Relaxed structures: SrAl2Si2

One point defect at a time was put into SrAl2Si2: Si-on-Al antisite; Sr vacancy; Al interstitial. The perfect cell has 30 atoms. Its lattice was held, and the atoms relaxed.

A neutral Si-on-Al antisite in SrAl2Si2 (P-3m1), 30-atom cell, relaxed in r2SCAN (VASP):
{"group": "P31m", "cell": {"a": 7.253, "c": 14.886}, "sites": [["Al", "1a", 0, 0, 0.3127], ["Al", "2b", "1/3", "2/3", 0.3134], ["Al", "2b", "1/3", "2/3", 0.809], ["Al", "3c", 0, 0.3328, 0.1883], ["Al", "3c", 0, 0.3402, 0.6854], ["Si", "1a", 0, 0, 0.1385], ["Si", "1a", 0, 0, 0.6496], ["Si", "1a", 0, 0, 0.8141], ["Si", "2b", "1/3", "2/3", 0.1399], ["Si", "2b", "1/3", "2/3", 0.6375], ["Si", "3c", 0, 0.3251, 0.8583], ["Si", "3c", 0, 0.3333, 0.3617], ["Sr", "3c", 0, 0.6634, 0.0008], ["Sr", "3c", 0, 0.6686, 0.5008]]}

A neutral Si-on-Al antisite in SrAl2Si2 (P-3m1), 30-atom cell, relaxed in PBEsol (VASP):
{"group": "P31m", "cell": {"a": 7.236, "c": 14.657}, "sites": [["Al", "1a", 0, 0, 0.3136], ["Al", "2b", "1/3", "2/3", 0.3145], ["Al", "2b", "1/3", "2/3", 0.8103], ["Al", "3c", 0, 0.3327, 0.1871], ["Al", "3c", 0, 0.3403, 0.6843], ["Si", "1a", 0, 0, 0.1363], ["Si", "1a", 0, 0, 0.6479], ["Si", "1a", 0, 0, 0.8152], ["Si", "2b", "1/3", "2/3", 0.138], ["Si", "2b", "1/3", "2/3", 0.6354], ["Si", "3c", 0, 0.3249, 0.8603], ["Si", "3c", 0, 0.3333, 0.3638], ["Sr", "3c", 0, 0.6632, 0.0004], ["Sr", "3c", 0, 0.6692, 0.501]]}

A neutral Sr vacancy in SrAl2Si2 (P-3m1), 30-atom cell, relaxed in r2SCAN (VASP):
{"group": "P-31m", "cell": {"a": 7.253, "c": 14.886}, "sites": [["Al", "6k", 0, 0.3346, 0.3097], ["Al", "6k", 0, 0.3348, 0.8133], ["Si", "6k", 0, 0.3295, 0.1385], ["Si", "6k", 0, 0.3324, 0.6383], ["Sr", "1b", 0, 0, 0.5], ["Sr", "2c", "1/3", "2/3", 0], ["Sr", "2d", "1/3", "2/3", 0.5]]}

A neutral Sr vacancy in SrAl2Si2 (P-3m1), 30-atom cell, relaxed in PBEsol (VASP):
{"group": "P-31m", "cell": {"a": 7.236, "c": 14.657}, "sites": [["Al", "6k", 0, 0.3343, 0.3103], ["Al", "6k", 0, 0.3362, 0.8151], ["Si", "6k", 0, 0.3279, 0.1352], ["Si", "6k", 0, 0.3326, 0.6366], ["Sr", "1b", 0, 0, 0.5], ["Sr", "2c", "1/3", "2/3", 0], ["Sr", "2d", "1/3", "2/3", 0.5]]}

A neutral Al interstitial in SrAl2Si2 (P-3m1), 30-atom cell, relaxed in r2SCAN (VASP):
{"group": "P-31m", "cell": {"a": 7.253, "c": 14.886}, "sites": [["Al", "1b", 0, 0, 0.5], ["Al", "6k", 0, 0.3332, 0.0624], ["Al", "6k", 0, 0.3522, 0.5644], ["Si", "6k", 0, 0.3204, 0.3921], ["Si", "6k", 0, 0.3338, 0.8893], ["Sr", "2e", 0, 0, 0.2469], ["Sr", "4h", "1/3", "2/3", 0.2497]]}

A neutral Al interstitial in SrAl2Si2 (P-3m1), 30-atom cell, relaxed in PBEsol (VASP):
{"group": "P-31m", "cell": {"a": 7.236, "c": 14.657}, "sites": [["Al", "1b", 0, 0, 0.5], ["Al", "6k", 0, 0.3332, 0.0636], ["Al", "6k", 0, 0.3545, 0.5658], ["Si", "6k", 0, 0.3185, 0.3901], ["Si", "6k", 0, 0.3339, 0.8873], ["Sr", "2e", 0, 0, 0.2464], ["Sr", "4h", "1/3", "2/3", 0.2497]]}
